Relaxed structures: Pb4S3Te

A uniaxial stress strained Pb4S3Te along [100]. Positive strain is tensile. Indices refer to the conventional cell of the ordered crystal (C2/m). On the cubic axes of the simpler crystal in which S and Te aren't told apart, [100] is of the type <332>. The atoms and the rest of the lattice relaxed, so that the only stress is the imposed one.

Pb4S3Te (C2/m), relaxed in HSE06 (VASP):
{"group": "C2/m", "cell": {"a": 14.338, "b": 4.311, "c": 7.46, "beta": 99.84}, "sites": [["Pb", "4i", 0.1256, 0.5, 0.8909], ["Pb", "4i", 0.1368, 0, 0.3647], ["S", "2a", 0, 0, 0], ["S", "4i", 0.2413, 0, 0.7477], ["Te", "2d", 0, 0.5, 0.5]]}

Pb4S3Te (C2/m), -0.75% uniaxial strain along [100], relaxed in HSE06 (VASP):
{"group": "C2/m", "cell": {"a": 14.231, "b": 4.323, "c": 7.477, "beta": 99.86}, "sites": [["Pb", "4i", 0.1259, 0.5, 0.8911], ["Pb", "4i", 0.1367, 0, 0.3642], ["S", "2a", 0, 0, 0], ["S", "4i", 0.2415, 0, 0.7481], ["Te", "2d", 0, 0.5, 0.5]]}

Pb4S3Te (C2/m), -0.75% uniaxial strain along [100], relaxed in PBEsol (VASP):
{"group": "C2/m", "cell": {"a": 14.066, "b": 4.282, "c": 7.387, "beta": 99.82}, "sites": [["Pb", "4i", 0.1263, 0.5, 0.8926], ["Pb", "4i", 0.1368, 0, 0.3625], ["S", "2a", 0, 0, 0], ["S", "4i", 0.2402, 0, 0.7477], ["Te", "2d", 0, 0.5, 0.5]]}

Pb4S3Te (C2/m), -0.75% uniaxial strain along [100], relaxed in r2SCAN (VASP):
{"group": "C2/m", "cell": {"a": 14.248, "b": 4.335, "c": 7.487, "beta": 99.82}, "sites": [["Pb", "4i", 0.1261, 0.5, 0.8915], ["Pb", "4i", 0.1366, 0, 0.3636], ["S", "2a", 0, 0, 0], ["S", "4i", 0.2412, 0, 0.7483], ["Te", "2d", 0, 0.5, 0.5]]}

Pb4S3Te (C2/m), +0.75% uniaxial strain along [100], relaxed in HSE06 (VASP):
{"group": "C2/m", "cell": {"a": 14.446, "b": 4.298, "c": 7.444, "beta": 99.81}, "sites": [["Pb", "4i", 0.1253, 0.5, 0.8908], ["Pb", "4i", 0.137, 0, 0.3653], ["S", "2a", 0, 0, 0], ["S", "4i", 0.2411, 0, 0.7472], ["Te", "2d", 0, 0.5, 0.5]]}

Pb4S3Te (C2/m), +0.75% uniaxial strain along [100], relaxed in PBEsol (VASP):
{"group": "C2/m", "cell": {"a": 14.278, "b": 4.255, "c": 7.354, "beta": 99.79}, "sites": [["Pb", "4i", 0.126, 0.5, 0.8924], ["Pb", "4i", 0.1369, 0, 0.3631], ["S", "2a", 0, 0, 0], ["S", "4i", 0.2399, 0, 0.7472], ["Te", "2d", 0, 0.5, 0.5]]}

Pb4S3Te (C2/m), +0.75% uniaxial strain along [100], relaxed in r2SCAN (VASP):
{"group": "C2/m", "cell": {"a": 14.464, "b": 4.31, "c": 7.452, "beta": 99.77}, "sites": [["Pb", "4i", 0.1256, 0.5, 0.8913], ["Pb", "4i", 0.1369, 0, 0.3645], ["S", "2a", 0, 0, 0], ["S", "4i", 0.2408, 0, 0.7474], ["Te", "2d", 0, 0.5, 0.5]]}

Pb4S3Te (C2/m), +1.5% uniaxial strain along [100], relaxed in HSE06 (VASP):
{"group": "C2/m", "cell": {"a": 14.554, "b": 4.286, "c": 7.427, "beta": 99.79}, "sites": [["Pb", "4i", 0.125, 0.5, 0.8907], ["Pb", "4i", 0.1372, 0, 0.3659], ["S", "2a", 0, 0, 0], ["S", "4i", 0.2409, 0, 0.7468], ["Te", "2d", 0, 0.5, 0.5]]}

Pb4S3Te (C2/m), +1.5% uniaxial strain along [100], relaxed in PBEsol (VASP):
{"group": "C2/m", "cell": {"a": 14.384, "b": 4.241, "c": 7.337, "beta": 99.77}, "sites": [["Pb", "4i", 0.1258, 0.5, 0.8924], ["Pb", "4i", 0.137, 0, 0.3634], ["S", "2a", 0, 0, 0], ["S", "4i", 0.2397, 0, 0.7469], ["Te", "2d", 0, 0.5, 0.5]]}

Pb4S3Te (C2/m), +1.5% uniaxial strain along [100], relaxed in r2SCAN (VASP):
{"group": "C2/m", "cell": {"a": 14.571, "b": 4.297, "c": 7.435, "beta": 99.75}, "sites": [["Pb", "4i", 0.1253, 0.5, 0.8912], ["Pb", "4i", 0.1371, 0, 0.365], ["S", "2a", 0, 0, 0], ["S", "4i", 0.2406, 0, 0.747], ["Te", "2d", 0, 0.5, 0.5]]}

Pb4S3Te (C2/m), +1.5% uniaxial strain along [100], other dimensions held, relaxed in HSE06 (VASP):
{"group": "C2/m", "cell": {"a": 14.554, "b": 4.311, "c": 7.463, "beta": 99.98}, "sites": [["Pb", "4i", 0.1252, 0.5, 0.8907], ["Pb", "4i", 0.137, 0, 0.366], ["S", "2a", 0, 0, 0], ["S", "4i", 0.2414, 0, 0.7472], ["Te", "2d", 0, 0.5, 0.5]]}

Pb4S3Te (C2/m), +1.5% uniaxial strain along [100], other dimensions held, relaxed in PBEsol (VASP):
{"group": "C2/m", "cell": {"a": 14.384, "b": 4.268, "c": 7.373, "beta": 99.94}, "sites": [["Pb", "4i", 0.1259, 0.5, 0.8923], ["Pb", "4i", 0.1368, 0, 0.3635], ["S", "2a", 0, 0, 0], ["S", "4i", 0.2402, 0, 0.7473], ["Te", "2d", 0, 0.5, 0.5]]}

Pb4S3Te (C2/m), +1.5% uniaxial strain along [100], other dimensions held, relaxed in r2SCAN (VASP):
{"group": "C2/m", "cell": {"a": 14.571, "b": 4.323, "c": 7.471, "beta": 99.92}, "sites": [["Pb", "4i", 0.1255, 0.5, 0.8913], ["Pb", "4i", 0.1369, 0, 0.365], ["S", "2a", 0, 0, 0], ["S", "4i", 0.2411, 0, 0.7474], ["Te", "2d", 0, 0.5, 0.5]]}
